Relaxed structures: Ba4As

The amount of Ge in Ba4As was varied, by putting it in place of one As atom in cells of 40 and 20 atoms. In each cell the atoms and the lattice relaxed.

Ba4As (Pm-3m), relaxed in PBEsol (our DFT code):
{"group": "Pm-3m", "cell": {"a": 6.434}, "sites": [["As", "1b", 0.5, 0.5, 0.5], ["Ba", "1a", 0, 0, 0], ["Ba", "3c", 0, 0.5, 0.5]]}

Ba4As (Pm-3m), relaxed in LDA (GPAW):
{"group": "Pm-3m", "cell": {"a": 6.359}, "sites": [["As", "1b", 0.5, 0.5, 0.5], ["Ba", "1a", 0, 0, 0], ["Ba", "3c", 0, 0.5, 0.5]]}

Ba4As (Pm-3m), relaxed in r2SCAN+rVV10 (our DFT code):
{"group": "Pm-3m", "cell": {"a": 6.523}, "sites": [["As", "1b", 0.5, 0.5, 0.5], ["Ba", "1a", 0, 0, 0], ["Ba", "3c", 0, 0.5, 0.5]]}

Ba4As (Pm-3m), relaxed in HSE06 (our DFT code):
{"group": "Pm-3m", "cell": {"a": 6.578}, "sites": [["As", "1b", 0.5, 0.5, 0.5], ["Ba", "1a", 0, 0, 0], ["Ba", "3c", 0, 0.5, 0.5]]}

Ba4As (Pm-3m), relaxed in HISS (our DFT code):
{"group": "Pm-3m", "cell": {"a": 6.58}, "sites": [["As", "1b", 0.5, 0.5, 0.5], ["Ba", "1a", 0, 0, 0], ["Ba", "3c", 0, 0.5, 0.5]]}

Ba4As (Pm-3m), relaxed in rev-vdW-DF2 (CP2K):
{"group": "Pm-3m", "cell": {"a": 6.556}, "sites": [["As", "1b", 0.5, 0.5, 0.5], ["Ba", "1a", 0, 0, 0], ["Ba", "3c", 0, 0.5, 0.5]]}

Ge substituting for As in Ba4As (Pm-3m), 12.5% Ge, relaxed in r2SCAN (our DFT code) (doubtful: differences from other cells or methods may come from unequal k-meshes, smearings or other settings):
{"group": "R-3m", "cell": {"a": 18.571, "c": 22.759}, "sites": [["As", "3b", 0, 0, 0.5], ["As", "9d", 0, 0.5, 0.5], ["As", "9e", 0, 0.5, 0], ["Ba", "6c", 0, 0, 0.2459], ["Ba", "18h", 0.0057, 0.5029, 0.7486], ["Ba", "18h", 0.0833, 0.1666, 0.4168], ["Ba", "18h", 0.0837, 0.1674, 0.9162], ["Ba", "36i", 0.0001, 0.2501, 0.2501], ["Ge", "3a", 0, 0, 0]]}

Ge substituting for As in Ba4As (Pm-3m), 12.5% Ge, relaxed in PBEsol (our DFT code) (doubtful: differences from other cells or methods may come from unequal k-meshes, smearings or other settings):
{"group": "R-3m", "cell": {"a": 18.189, "c": 22.275}, "sites": [["As", "3a", 0, 0, 0], ["As", "9d", 0, 0.5, 0.5], ["As", "9e", 0, 0.5, 0], ["Ba", "6c", 0, 0, 0.2541], ["Ba", "18h", 0.0054, 0.5027, 0.2487], ["Ba", "18h", 0.0833, 0.1666, 0.9167], ["Ba", "18h", 0.0838, 0.1676, 0.4162], ["Ba", "36i", 0, 0.25, 0.25], ["Ge", "3b", 0, 0, 0.5]]}

Ge substituting for As in Ba4As (Pm-3m), 12.5% Ge, relaxed in r2SCAN+rVV10 (our DFT code) (doubtful: differences from other cells or methods may come from unequal k-meshes, smearings or other settings):
{"group": "R-3m", "cell": {"a": 18.464, "c": 22.59}, "sites": [["As", "3a", 0, 0, 0], ["As", "9d", 0, 0.5, 0.5], ["As", "9e", 0, 0.5, 0], ["Ba", "6c", 0, 0, 0.2545], ["Ba", "18h", 0.0058, 0.5029, 0.2485], ["Ba", "18h", 0.0833, 0.1666, 0.9167], ["Ba", "18h", 0.0838, 0.1676, 0.4163], ["Ba", "36i", 0.0001, 0.2501, 0.75], ["Ge", "3b", 0, 0, 0.5]]}

Ge substituting for As in Ba4As (Pm-3m), 12.5% Ge, relaxed in HSE06 (our DFT code) (doubtful: differences from other cells or methods may come from unequal k-meshes, smearings or other settings):
{"group": "R-3m", "cell": {"a": 18.608, "c": 22.799}, "sites": [["As", "3b", 0, 0, 0.5], ["As", "9d", 0, 0.5, 0.5], ["As", "9e", 0, 0.5, 0], ["Ba", "6c", 0, 0, 0.2465], ["Ba", "18h", 0.0048, 0.5024, 0.7488], ["Ba", "18h", 0.0833, 0.1666, 0.4168], ["Ba", "18h", 0.0837, 0.1675, 0.9162], ["Ba", "36i", 0.0001, 0.2501, 0.2501], ["Ge", "3a", 0, 0, 0]]}

Ge substituting for As in Ba4As (Pm-3m), 12.5% Ge, relaxed in HISS (our DFT code) (doubtful: differences from other cells or methods may come from unequal k-meshes, smearings or other settings):
{"group": "R-3m", "cell": {"a": 18.617, "c": 22.813}, "sites": [["As", "3b", 0, 0, 0.5], ["As", "9d", 0, 0.5, 0.5], ["As", "9e", 0, 0.5, 0], ["Ba", "6c", 0, 0, 0.2464], ["Ba", "18h", 0.005, 0.5025, 0.7487], ["Ba", "18h", 0.0833, 0.1665, 0.4168], ["Ba", "18h", 0.0838, 0.1676, 0.9161], ["Ba", "36i", 0.0002, 0.2501, 0.2501], ["Ge", "3a", 0, 0, 0]]}

Ge substituting for As in Ba4As (Pm-3m), 12.5% Ge, relaxed in rev-vdW-DF2 (CP2K) (doubtful: differences from other cells or methods may come from unequal k-meshes, smearings or other settings):
{"group": "R-3m", "cell": {"a": 18.543, "c": 22.714}, "sites": [["As", "3b", 0, 0, 0.5], ["As", "9d", 0, 0.5, 0.5], ["As", "9e", 0, 0.5, 0], ["Ba", "6c", 0, 0, 0.247], ["Ba", "18h", 0.0041, 0.5021, 0.7489], ["Ba", "18h", 0.0833, 0.1665, 0.4168], ["Ba", "18h", 0.084, 0.168, 0.916], ["Ba", "36i", 0.0001, 0.2501, 0.25], ["Ge", "3a", 0, 0, 0]]}

Ge substituting for As in Ba4As (Pm-3m), 25% Ge, relaxed in r2SCAN (our DFT code):
{"group": "Im-3m", "cell": {"a": 13.158}, "sites": [["As", "6b", 0, 0, 0.5], ["Ba", "8c", 0.25, 0.25, 0.25], ["Ba", "12d", 0, 0.25, 0.5], ["Ba", "12e", 0, 0, 0.2511], ["Ge", "2a", 0, 0, 0]]}

Ge substituting for As in Ba4As (Pm-3m), 25% Ge, relaxed in PBEsol (our DFT code):
{"group": "R-3m", "cell": {"a": 18.241, "c": 11.169}, "sites": [["As", "9e", 0, 0.5, 0], ["Ba", "3b", 0, 0, 0.5], ["Ba", "9d", 0, 0.5, 0.5], ["Ba", "18g", 0, 0.25, 0.5], ["Ba", "18h", 0.0837, 0.1674, 0.1674], ["Ge", "3a", 0, 0, 0]]}

Ge substituting for As in Ba4As (Pm-3m), 25% Ge, relaxed in LDA (GPAW):
{"group": "Im-3m", "cell": {"a": 12.741}, "sites": [["As", "6b", 0, 0, 0.5], ["Ba", "8c", 0.25, 0.25, 0.25], ["Ba", "12d", 0, 0.25, 0.5], ["Ba", "12e", 0, 0, 0.2513], ["Ge", "2a", 0, 0, 0]]}

Ge substituting for As in Ba4As (Pm-3m), 25% Ge, relaxed in r2SCAN+rVV10 (our DFT code):
{"group": "Im-3m", "cell": {"a": 13.073}, "sites": [["As", "6b", 0, 0, 0.5], ["Ba", "8c", 0.25, 0.25, 0.25], ["Ba", "12d", 0, 0.25, 0.5], ["Ba", "12e", 0, 0, 0.2511], ["Ge", "2a", 0, 0, 0]]}

Ge substituting for As in Ba4As (Pm-3m), 25% Ge, relaxed in HSE06 (our DFT code):
{"group": "Im-3m", "cell": {"a": 13.184}, "sites": [["As", "6b", 0, 0, 0.5], ["Ba", "8c", 0.25, 0.25, 0.25], ["Ba", "12d", 0, 0.25, 0.5], ["Ba", "12e", 0, 0, 0.2511], ["Ge", "2a", 0, 0, 0]]}

Ge substituting for As in Ba4As (Pm-3m), 25% Ge, relaxed in HISS (our DFT code):
{"group": "Im-3m", "cell": {"a": 13.192}, "sites": [["As", "6b", 0, 0, 0.5], ["Ba", "8c", 0.25, 0.25, 0.25], ["Ba", "12d", 0, 0.25, 0.5], ["Ba", "12e", 0, 0, 0.2513], ["Ge", "2a", 0, 0, 0]]}

Ge substituting for As in Ba4As (Pm-3m), 25% Ge, relaxed in rev-vdW-DF2 (CP2K):
{"group": "Im-3m", "cell": {"a": 13.144}, "sites": [["As", "6b", 0, 0, 0.5], ["Ba", "8c", 0.25, 0.25, 0.25], ["Ba", "12d", 0, 0.25, 0.5], ["Ba", "12e", 0, 0, 0.2519], ["Ge", "2a", 0, 0, 0]]}
